Relaxed structures: In5Ga2P5As2

In In5Ga2P5As2 at 3 GPa, every P atom was replaced by N or Sb. Each began in the structure of In5Ga2P5As2, and the atoms and the lattice relaxed at 3 GPa within its symmetry.

In5Ga2P5As2 (R3m), at 3 GPa, relaxed in r2SCAN:
{"group": "R3m", "cell": {"a": 4.07, "c": 70.071}, "sites": [["As", "3a", 0, 0, 0.1815], ["As", "3a", 0, 0, 0.7483], ["Ga", "3a", 0, 0, 0.859], ["Ga", "3a", 0, 0, 0.999], ["In", "3a", 0, 0, 0.1443], ["In", "3a", 0, 0, 0.2865], ["In", "3a", 0, 0, 0.4292], ["In", "3a", 0, 0, 0.5714], ["In", "3a", 0, 0, 0.7114], ["P", "3a", 0, 0, 0.0323], ["P", "3a", 0, 0, 0.3226], ["P", "3a", 0, 0, 0.465], ["P", "3a", 0, 0, 0.6073], ["P", "3a", 0, 0, 0.8923]]}

In5Ga2N5As2 (R3m), at 3 GPa, relaxed in r2SCAN:
{"group": "R3m", "cell": {"a": 3.602, "c": 63.363}, "sites": [["As", "3a", 0, 0, 0.1845], ["As", "3a", 0, 0, 0.7436], ["Ga", "3a", 0, 0, 0.8677], ["Ga", "3a", 0, 0, 0.995], ["In", "3a", 0, 0, 0.1436], ["In", "3a", 0, 0, 0.2864], ["In", "3a", 0, 0, 0.4324], ["In", "3a", 0, 0, 0.5753], ["In", "3a", 0, 0, 0.7022], ["N", "3a", 0, 0, 0.0256], ["N", "3a", 0, 0, 0.3207], ["N", "3a", 0, 0, 0.4659], ["N", "3a", 0, 0, 0.6091], ["N", "3a", 0, 0, 0.898]]}

In5Ga2N5As2 (R3m), at 3 GPa, relaxed in PBEsol:
{"group": "R3m", "cell": {"a": 3.573, "c": 63.788}, "sites": [["As", "3a", 0, 0, 0.2568], ["As", "3a", 0, 0, 0.8157], ["Ga", "3a", 0, 0, 0.0053], ["Ga", "3a", 0, 0, 0.1317], ["In", "3a", 0, 0, 0.2982], ["In", "3a", 0, 0, 0.4243], ["In", "3a", 0, 0, 0.5673], ["In", "3a", 0, 0, 0.7134], ["In", "3a", 0, 0, 0.8566], ["N", "3a", 0, 0, 0.1018], ["N", "3a", 0, 0, 0.3908], ["N", "3a", 0, 0, 0.5341], ["N", "3a", 0, 0, 0.6794], ["N", "3a", 0, 0, 0.9747]]}

In5Ga2N5As2 (R3m), at 3 GPa, relaxed in HSE06:
{"group": "R3m", "cell": {"a": 3.596, "c": 63.266}, "sites": [["As", "3a", 0, 0, 0.2563], ["As", "3a", 0, 0, 0.8156], ["Ga", "3a", 0, 0, 0.0049], ["Ga", "3a", 0, 0, 0.1322], ["In", "3a", 0, 0, 0.2977], ["In", "3a", 0, 0, 0.4247], ["In", "3a", 0, 0, 0.5677], ["In", "3a", 0, 0, 0.7136], ["In", "3a", 0, 0, 0.8565], ["N", "3a", 0, 0, 0.1019], ["N", "3a", 0, 0, 0.3909], ["N", "3a", 0, 0, 0.5342], ["N", "3a", 0, 0, 0.6794], ["N", "3a", 0, 0, 0.9743]]}

In5Ga2Sb5As2 (R3m), at 3 GPa, relaxed in r2SCAN:
{"group": "R3m", "cell": {"a": 4.381, "c": 75.506}, "sites": [["As", "3a", 0, 0, 0.2495], ["As", "3a", 0, 0, 0.8204], ["Ga", "3a", 0, 0, 0.1456], ["Ga", "3a", 0, 0, 0.9989], ["In", "3a", 0, 0, 0.2839], ["In", "3a", 0, 0, 0.4304], ["In", "3a", 0, 0, 0.5723], ["In", "3a", 0, 0, 0.7132], ["In", "3a", 0, 0, 0.8549], ["Sb", "3a", 0, 0, 0.1109], ["Sb", "3a", 0, 0, 0.3938], ["Sb", "3a", 0, 0, 0.5355], ["Sb", "3a", 0, 0, 0.6764], ["Sb", "3a", 0, 0, 0.9644]]}

In5Ga2Sb5As2 (R3m), at 3 GPa, relaxed in PBEsol:
{"group": "R3m", "cell": {"a": 4.359, "c": 75.102}, "sites": [["As", "3a", 0, 0, 0.2494], ["As", "3a", 0, 0, 0.8203], ["Ga", "3a", 0, 0, 0.1457], ["Ga", "3a", 0, 0, 0.999], ["In", "3a", 0, 0, 0.2838], ["In", "3a", 0, 0, 0.4304], ["In", "3a", 0, 0, 0.5723], ["In", "3a", 0, 0, 0.7132], ["In", "3a", 0, 0, 0.8549], ["Sb", "3a", 0, 0, 0.1109], ["Sb", "3a", 0, 0, 0.3938], ["Sb", "3a", 0, 0, 0.5355], ["Sb", "3a", 0, 0, 0.6764], ["Sb", "3a", 0, 0, 0.9644]]}

In5Ga2Sb5As2 (R3m), at 3 GPa, relaxed in HSE06:
{"group": "R3m", "cell": {"a": 4.38, "c": 75.478}, "sites": [["As", "3a", 0, 0, 0.1796], ["As", "3a", 0, 0, 0.7505], ["Ga", "3a", 0, 0, 0.0011], ["Ga", "3a", 0, 0, 0.8545], ["In", "3a", 0, 0, 0.145], ["In", "3a", 0, 0, 0.2868], ["In", "3a", 0, 0, 0.4278], ["In", "3a", 0, 0, 0.5696], ["In", "3a", 0, 0, 0.7161], ["Sb", "3a", 0, 0, 0.0356], ["Sb", "3a", 0, 0, 0.3236], ["Sb", "3a", 0, 0, 0.4645], ["Sb", "3a", 0, 0, 0.6062], ["Sb", "3a", 0, 0, 0.8892]]}
